Relaxed structures: Y4AsSe3

In Y4AsSe3, one Se atom in 12 (site 1 of 2) was replaced by N, P or S. All runs used one cell of 32 atoms, in which the atoms and the lattice relaxed.

N substituting for Se (site 1 of 2) in Y4AsSe3 (I4/mmm), 1 in 12, relaxed in r2SCAN (VASP):
{"group": "I4/mmm", "cell": {"a": 8.107, "c": 22.922}, "sites": [["As", "4c", 0, 0.5, 0], ["As", "4e", 0, 0, 0.2532], ["N", "2b", 0, 0, 0.5], ["Se", "2a", 0, 0, 0], ["Se", "4d", 0, 0.5, 0.25], ["Se", "16m", 0.2498, 0.2498, 0.1245], ["Y", "4e", 0, 0, 0.1274], ["Y", "4e", 0, 0, 0.3859], ["Y", "8f", 0.25, 0.25, 0.25], ["Y", "8g", 0, 0.5, 0.1207], ["Y", "8h", 0.2201, 0.2201, 0.5]]}

N substituting for Se (site 1 of 2) in Y4AsSe3 (I4/mmm), 1 in 12, relaxed in PBEsol (VASP):
{"group": "I4/mmm", "cell": {"a": 8.012, "c": 22.642}, "sites": [["As", "4c", 0, 0.5, 0], ["As", "4e", 0, 0, 0.2538], ["N", "2b", 0, 0, 0.5], ["Se", "2a", 0, 0, 0], ["Se", "4d", 0, 0.5, 0.25], ["Se", "16m", 0.2499, 0.2499, 0.1244], ["Y", "4e", 0, 0, 0.1274], ["Y", "4e", 0, 0, 0.3862], ["Y", "8f", 0.25, 0.25, 0.25], ["Y", "8g", 0, 0.5, 0.1218], ["Y", "8h", 0.2216, 0.2216, 0.5]]}

P substituting for Se (site 1 of 2) in Y4AsSe3 (I4/mmm), 1 in 12, relaxed in r2SCAN (VASP):
{"group": "I4/mmm", "cell": {"a": 8.156, "c": 23.114}, "sites": [["As", "4c", 0, 0.5, 0], ["As", "4e", 0, 0, 0.2519], ["P", "2b", 0, 0, 0.5], ["Se", "2a", 0, 0, 0], ["Se", "4d", 0, 0.5, 0.25], ["Se", "16m", 0.2491, 0.2491, 0.1251], ["Y", "4e", 0, 0, 0.1294], ["Y", "4e", 0, 0, 0.3771], ["Y", "8f", 0.25, 0.25, 0.25], ["Y", "8g", 0, 0.5, 0.1213], ["Y", "8h", 0.2412, 0.2412, 0.5]]}

P substituting for Se (site 1 of 2) in Y4AsSe3 (I4/mmm), 1 in 12, relaxed in PBEsol (VASP):
{"group": "I4/mmm", "cell": {"a": 8.059, "c": 22.829}, "sites": [["As", "4c", 0, 0.5, 0], ["As", "4e", 0, 0, 0.2518], ["P", "2b", 0, 0, 0.5], ["Se", "2a", 0, 0, 0], ["Se", "4d", 0, 0.5, 0.25], ["Se", "16m", 0.2493, 0.2493, 0.125], ["Y", "4e", 0, 0, 0.1285], ["Y", "4e", 0, 0, 0.3774], ["Y", "8f", 0.25, 0.25, 0.25], ["Y", "8g", 0, 0.5, 0.1222], ["Y", "8h", 0.2419, 0.2419, 0.5]]}

S substituting for Se (site 1 of 2) in Y4AsSe3 (I4/mmm), 1 in 12, relaxed in r2SCAN (VASP):
{"group": "I4/mmm", "cell": {"a": 8.139, "c": 23.109}, "sites": [["As", "4c", 0, 0.5, 0], ["As", "4e", 0, 0, 0.2514], ["S", "2b", 0, 0, 0.5], ["Se", "2a", 0, 0, 0], ["Se", "4d", 0, 0.5, 0.25], ["Se", "16m", 0.2497, 0.2497, 0.1249], ["Y", "4e", 0, 0, 0.1294], ["Y", "4e", 0, 0, 0.3747], ["Y", "8f", 0.25, 0.25, 0.25], ["Y", "8g", 0, 0.5, 0.121], ["Y", "8h", 0.2438, 0.2438, 0.5]]}

S substituting for Se (site 1 of 2) in Y4AsSe3 (I4/mmm), 1 in 12, relaxed in PBEsol (VASP):
{"group": "I4/mmm", "cell": {"a": 8.044, "c": 22.814}, "sites": [["As", "4c", 0, 0.5, 0], ["As", "4e", 0, 0, 0.2516], ["S", "2b", 0, 0, 0.5], ["Se", "2a", 0, 0, 0], ["Se", "4d", 0, 0.5, 0.25], ["Se", "16m", 0.2497, 0.2497, 0.1249], ["Y", "4e", 0, 0, 0.1285], ["Y", "4e", 0, 0, 0.3759], ["Y", "8f", 0.25, 0.25, 0.25], ["Y", "8g", 0, 0.5, 0.1221], ["Y", "8h", 0.2436, 0.2436, 0.5]]}
